Relaxed structures: Zr

In pure Zr, every Zr atom was replaced by Ti, Hf or Pt. Each began in the structure of Zr, and the atoms and the lattice relaxed within its symmetry.

Hf (Fm-3m), relaxed in WC (SIESTA):
{"group": "Fm-3m", "cell": {"a": 4.417}, "sites": [["Hf", "4a", 0, 0, 0]]}
